Relaxed structures: Sr2FeTaO6

In Sr2FeTaO6, every Fe atom was replaced by Mn or Bi. Each began in the structure of Sr2FeTaO6, and the atoms and the lattice relaxed within its symmetry.

Sr2FeTaO6 (Fm-3m), spin-polarized, relaxed in r2SCAN (VASP):
{"group": "Fm-3m", "cell": {"a": 7.962}, "sites": [["Fe", "4a", 0, 0, 0], ["O", "24e", 0, 0, 0.2515], ["Sr", "8c", 0.25, 0.25, 0.25], ["Ta", "4b", 0, 0, 0.5]]}

Sr2FeTaO6 (Fm-3m), spin-polarized, relaxed in PBEsol (VASP):
{"group": "Fm-3m", "cell": {"a": 7.928}, "sites": [["Fe", "4a", 0, 0, 0], ["O", "24e", 0, 0, 0.251], ["Sr", "8c", 0.25, 0.25, 0.25], ["Ta", "4b", 0, 0, 0.5]]}

Sr2FeTaO6 (Fm-3m), spin-polarized, relaxed in SCAN (VASP):
{"group": "Fm-3m", "cell": {"a": 7.94}, "sites": [["Fe", "4a", 0, 0, 0], ["O", "24e", 0, 0, 0.2515], ["Sr", "8c", 0.25, 0.25, 0.25], ["Ta", "4b", 0, 0, 0.5]]}

Sr2FeTaO6 (Fm-3m), spin-polarized, relaxed in MS0 (VASP):
{"group": "Fm-3m", "cell": {"a": 7.969}, "sites": [["Fe", "4a", 0, 0, 0], ["O", "24e", 0, 0, 0.2518], ["Sr", "8c", 0.25, 0.25, 0.25], ["Ta", "4b", 0, 0, 0.5]]}

Sr2FeTaO6 (Fm-3m), spin-polarized, relaxed in AM05 (SIESTA):
{"group": "Fm-3m", "cell": {"a": 7.949}, "sites": [["Fe", "4a", 0, 0, 0], ["O", "24e", 0, 0, 0.2517], ["Sr", "8c", 0.25, 0.25, 0.25], ["Ta", "4b", 0, 0, 0.5]]}

Sr2BiTaO6 (Fm-3m), unstable to distortion according to a learned potential, relaxed in r2SCAN (VASP):
{"group": "Fm-3m", "cell": {"a": 8.517}, "sites": [["Bi", "4a", 0, 0, 0], ["O", "24e", 0, 0, 0.2679], ["Sr", "8c", 0.25, 0.25, 0.25], ["Ta", "4b", 0, 0, 0.5]]}

Sr2BiTaO6 (Fm-3m), unstable to distortion according to a learned potential, relaxed in SCAN (VASP):
{"group": "Fm-3m", "cell": {"a": 8.498}, "sites": [["Bi", "4a", 0, 0, 0], ["O", "24e", 0, 0, 0.2682], ["Sr", "8c", 0.25, 0.25, 0.25], ["Ta", "4b", 0, 0, 0.5]]}

Sr2BiTaO6 (Fm-3m), unstable to distortion according to a learned potential, relaxed in MS0 (VASP):
{"group": "Fm-3m", "cell": {"a": 8.521}, "sites": [["Bi", "4a", 0, 0, 0], ["O", "24e", 0, 0, 0.2681], ["Sr", "8c", 0.25, 0.25, 0.25], ["Ta", "4b", 0, 0, 0.5]]}

Sr2BiTaO6 (Fm-3m), unstable to distortion according to a learned potential, relaxed in AM05 (SIESTA):
{"group": "Fm-3m", "cell": {"a": 8.529}, "sites": [["Bi", "4a", 0, 0, 0], ["O", "24e", 0, 0, 0.2688], ["Sr", "8c", 0.25, 0.25, 0.25], ["Ta", "4b", 0, 0, 0.5]]}
